Relaxed structures: YTeCl

Films of YTeCl with (11-20) faces were cut to different thicknesses. Each has the bulk's composition, and bare surfaces. Indices refer to the conventional cell of the ordered crystal (P63mc). The in-plane lattice was held at the bulk's, and all atoms relaxed.

YTeCl (P63mc), relaxed in r2SCAN (VASP):
{"group": "P6_3mc", "cell": {"a": 4.259, "c": 12.505}, "sites": [["Cl", "2a", 0, 0, 0.0194], ["Te", "2b", "1/3", "2/3", 0.7671], ["Y", "2b", "1/3", "2/3", 0.1316]]}

YTeCl (P63mc), relaxed in PBEsol (GPAW):
{"group": "P6_3mc", "cell": {"a": 4.195, "c": 11.916}, "sites": [["Cl", "2a", 0, 0, 0.016], ["Te", "2b", "1/3", "2/3", 0.773], ["Y", "2b", "1/3", "2/3", 0.1292]]}

The (11-20) surface of YTeCl (P63mc), 4.2 Å film, relaxed in r2SCAN (VASP):
12
Lattice="12.4994 0 0 0 7.3768 0 0 0 15.1168" pbc="T T F"
Te 3.023 0.402 6.082
Cl 12.09 3.375 6.121
Cl 5.84 4.002 6.121
Te 9.273 6.975 6.082
Y 10.91 1.485 7.504
Y 4.66 5.892 7.504
Y 4.66 2.204 7.612
Y 10.91 5.173 7.612
Cl 5.84 0.313 8.996
Te 9.273 3.286 9.035
Te 3.023 4.091 9.035
Cl 12.09 7.063 8.996

The (11-20) surface of YTeCl (P63mc), 4.2 Å film, relaxed in PBEsol (GPAW):
12
Lattice="11.9157 0 0 0 7.2663 0 0 0 15.1168" pbc="T T F"
Cl 11.529 3.294 6.033
Cl 5.571 3.972 6.033
Te 2.789 0.531 6.213
Te 8.747 6.735 6.213
Y 10.49 1.368 7.441
Y 4.532 5.898 7.441
Y 4.532 2.265 7.675
Y 10.49 5.002 7.675
Te 8.747 3.102 8.904
Te 2.789 4.164 8.904
Cl 5.571 0.339 9.084
Cl 11.529 6.928 9.084

The (11-20) surface of YTeCl (P63mc), 6.4 Å film, relaxed in r2SCAN (VASP):
18
Lattice="12.4994 0 0 0 7.3768 0 0 0 17.2336" pbc="T T F"
Te 3.183 1.085 6.16
Te 9.433 6.292 6.16
Y 10.856 1.316 6.735
Cl 12.161 3.578 6.717
Cl 5.911 3.799 6.717
Y 4.606 6.061 6.735
Cl 12.297 0.126 8.617
Y 4.423 2.353 8.617
Te 8.949 2.514 8.617
Te 2.699 4.863 8.617
Y 10.673 5.023 8.617
Cl 6.047 7.25 8.617
Y 10.856 1.316 10.498
Cl 12.161 3.578 10.516
Cl 5.911 3.799 10.516
Y 4.606 6.061 10.498
Te 3.183 1.085 11.073
Te 9.433 6.292 11.073

The (11-20) surface of YTeCl (P63mc), 6.4 Å film, relaxed in PBEsol (GPAW):
18
Lattice="11.9157 0 0 0 7.2663 0 0 0 17.2336" pbc="T T F"
Te 2.814 0.932 6.249
Te 8.771 6.334 6.249
Y 10.577 1.243 6.743
Cl 5.607 3.616 6.695
Cl 11.565 3.65 6.695
Y 4.619 6.024 6.743
Cl 5.853 0.082 8.617
Y 4.091 2.349 8.617
Te 8.61 2.333 8.617
Te 2.652 4.933 8.617
Y 10.049 4.918 8.617
Cl 11.811 7.184 8.617
Y 10.577 1.243 10.491
Cl 5.607 3.616 10.539
Cl 11.565 3.65 10.539
Y 4.619 6.024 10.491
Te 2.814 0.932 10.984
Te 8.771 6.334 10.984

The (11-20) surface of YTeCl (P63mc), 8.5 Å film, relaxed in r2SCAN (VASP):
24
Lattice="12.4994 0 0 0 7.3768 0 0 0 19.3505" pbc="T T F"
Te 3.236 1.043 6.014
Te 9.486 6.334 6.014
Cl 12.227 3.491 6.669
Cl 5.977 3.886 6.669
Y 10.989 1.213 6.95
Y 4.739 6.164 6.95
Y 4.388 2.432 8.328
Y 10.638 4.944 8.328
Te 9.013 2.437 8.672
Te 2.764 4.94 8.672
Cl 5.941 0.067 8.871
Cl 12.191 7.31 8.871
Cl 12.191 3.622 10.48
Cl 5.941 3.755 10.48
Te 2.764 1.251 10.679
Te 9.013 6.125 10.679
Y 10.638 1.256 11.022
Y 4.388 6.121 11.022
Y 4.739 2.475 12.401
Y 10.989 4.902 12.401
Cl 5.977 0.197 12.682
Cl 12.227 7.18 12.682
Te 9.486 2.645 13.336
Te 3.236 4.732 13.336

The (11-20) surface of YTeCl (P63mc), 8.5 Å film, relaxed in PBEsol (GPAW):
24
Lattice="11.9157 0 0 0 7.2663 0 0 0 19.3505" pbc="T T F"
Te 2.852 0.889 6.229
Te 8.81 6.378 6.229
Cl 11.62 3.559 6.536
Cl 5.662 3.708 6.536
Y 10.638 1.203 6.971
Y 4.68 6.063 6.971
Y 4.198 2.386 8.353
Y 10.156 4.881 8.353
Te 8.603 2.387 8.641
Te 2.645 4.88 8.641
Cl 5.746 0.084 8.922
Cl 11.704 7.182 8.922
Cl 11.704 3.549 10.428
Cl 5.746 3.717 10.428
Te 2.645 1.246 10.709
Te 8.603 6.02 10.709
Y 10.156 1.247 10.998
Y 4.198 6.019 10.998
Y 4.68 2.43 12.38
Y 10.638 4.836 12.38
Cl 5.662 0.075 12.814
Cl 11.62 7.192 12.814
Te 8.81 2.744 13.121
Te 2.852 4.522 13.121
